Relaxed structures: UNI

One point defect at a time was put into a sheet of UNI: N vacancy; U vacancy; I vacancy. The perfect cell has 24 atoms. In each cell the atoms and the in-plane lattice relaxed.

A sheet of UNI, spin-polarized, relaxed in PBEsol:
24
Lattice="7.6947 0 0 0 7.6947 0 0 0 19.3173" pbc="T T F"
I 1.924 0 6.61
I 5.771 0 6.61
I 1.924 3.847 6.61
I 5.771 3.847 6.61
U 0 1.924 8.526
U 3.847 1.924 8.526
U 0 5.771 8.526
U 3.847 5.771 8.526
N 0 0 9.659
N 3.847 0 9.659
N 1.924 1.924 9.659
N 5.771 1.924 9.659
N 0 3.847 9.659
N 3.847 3.847 9.659
N 1.924 5.771 9.659
N 5.771 5.771 9.659
U 1.924 0 10.792
U 5.771 0 10.792
U 1.924 3.847 10.792
U 5.771 3.847 10.792
I 0 1.924 12.708
I 3.847 1.924 12.708
I 0 5.771 12.708
I 3.847 5.771 12.708

A sheet of UNI, spin-polarized, relaxed in r2SCAN:
24
Lattice="7.8521 0 0 0 7.8521 0 0 0 19.3173" pbc="T T F"
I 1.963 0 6.519
I 5.889 0 6.519
I 1.963 3.926 6.519
I 5.889 3.926 6.519
U 0 1.963 8.515
U 3.926 1.963 8.515
U 0 5.889 8.515
U 3.926 5.889 8.515
N 0 0 9.659
N 3.926 0 9.659
N 1.963 1.963 9.659
N 5.889 1.963 9.659
N 0 3.926 9.659
N 3.926 3.926 9.659
N 1.963 5.889 9.659
N 5.889 5.889 9.659
U 1.963 0 10.803
U 5.889 0 10.803
U 1.963 3.926 10.803
U 5.889 3.926 10.803
I 0 1.963 12.799
I 3.926 1.963 12.799
I 0 5.889 12.799
I 3.926 5.889 12.799

A neutral N vacancy in a sheet of UNI, 24-atom cell, spin-polarized, relaxed in PBEsol:
23
Lattice="7.6508 0 0 0 7.6508 0 0 0 19.3173" pbc="T T F"
I 1.916 0 6.607
I 5.735 0 6.607
I 1.924 3.825 6.581
I 5.726 3.825 6.581
U 0 1.951 8.439
U 0 5.699 8.439
U 3.825 1.892 8.54
U 3.825 5.759 8.54
N 0 3.825 9.576
N 3.825 0 9.741
N 1.847 1.847 9.659
N 5.803 1.847 9.659
N 3.825 3.825 9.659
N 1.847 5.803 9.659
N 5.803 5.803 9.659
U 1.892 3.825 10.777
U 5.759 3.825 10.777
U 1.951 0 10.879
U 5.699 0 10.879
I 0 1.916 12.71
I 3.825 1.924 12.736
I 0 5.735 12.71
I 3.825 5.726 12.736

A neutral N vacancy in a sheet of UNI, 24-atom cell, spin-polarized, relaxed in r2SCAN:
23
Lattice="7.8914 0 0 0 7.8914 0 0 0 19.3173" pbc="T T F"
I 1.973 0 6.547
I 5.918 0 6.547
I 1.986 3.946 6.521
I 5.905 3.946 6.521
U 0 2.021 8.438
U 0 5.871 8.438
U 3.946 1.946 8.533
U 3.946 5.945 8.533
N 0 3.946 9.599
N 3.946 0 9.718
N 1.903 1.903 9.659
N 5.989 1.903 9.659
N 3.946 3.946 9.659
N 1.903 5.989 9.659
N 5.989 5.989 9.659
U 1.946 3.946 10.785
U 5.945 3.946 10.785
U 2.021 0 10.879
U 5.871 0 10.879
I 0 1.973 12.771
I 3.946 1.986 12.796
I 0 5.918 12.771
I 3.946 5.905 12.796

A neutral U vacancy in a sheet of UNI, 24-atom cell, spin-polarized, relaxed in PBEsol:
23
Lattice="7.7192 0 0 0 7.7192 0 0 0 19.3173" pbc="T T F"
I 1.951 3.88 6.721
I 5.769 3.88 6.721
I 1.951 7.698 6.721
I 5.769 7.698 6.721
U 3.86 1.93 8.53
U 0 5.789 8.53
U 3.86 5.789 8.455
N 3.86 3.891 9.597
N 1.961 5.789 9.597
N 5.758 5.789 9.597
N 3.86 7.688 9.597
N 2.11 1.93 9.785
N 5.609 1.93 9.785
N 0 4.04 9.785
N 0 7.539 9.785
U 1.911 0.019 10.701
U 5.808 0.019 10.701
U 1.911 3.841 10.701
U 5.808 3.841 10.701
I 0 1.93 12.585
I 3.86 5.789 12.614
I 3.86 1.93 12.687
I 0 5.789 12.687

A neutral U vacancy in a sheet of UNI, 24-atom cell, spin-polarized, relaxed in r2SCAN:
23
Lattice="7.8734 0 0 0 7.8734 0 0 0 19.3173" pbc="T T F"
I 1.985 3.953 6.649
I 5.889 3.953 6.649
I 1.985 7.857 6.649
I 5.889 7.857 6.649
U 3.937 5.905 8.435
U 3.937 1.968 8.531
U 0 5.905 8.531
N 3.937 3.99 9.544
N 2.022 5.905 9.544
N 5.851 5.905 9.544
N 3.937 7.82 9.544
N 2.235 1.968 9.824
N 5.639 1.968 9.824
N 0 4.203 9.824
N 0 7.607 9.824
U 1.96 0.008 10.714
U 5.913 0.008 10.714
U 1.96 3.928 10.714
U 5.913 3.928 10.714
I 0 1.968 12.605
I 3.937 5.905 12.669
I 3.937 1.968 12.805
I 0 5.905 12.805

A neutral I vacancy in a sheet of UNI, 24-atom cell, spin-polarized, relaxed in PBEsol:
23
Lattice="7.6929 0 0 0 7.6929 0 0 0 19.3173" pbc="T T F"
I 1.915 0.008 6.597
I 5.778 0.008 6.597
I 1.915 3.838 6.597
I 5.778 3.838 6.597
U 3.846 1.923 8.509
U 0 5.77 8.509
U 3.846 5.77 8.461
U 0 1.923 8.569
N 3.846 3.856 9.624
N 1.933 5.77 9.624
N 5.76 5.77 9.624
N 3.846 7.683 9.624
N 1.93 1.923 9.69
N 5.763 1.923 9.69
N 0 3.853 9.69
N 0 7.686 9.69
U 1.952 3.876 10.767
U 5.741 3.876 10.767
U 1.952 7.664 10.767
U 5.741 7.664 10.767
I 3.846 1.923 12.743
I 0 5.77 12.743
I 3.846 5.77 12.727
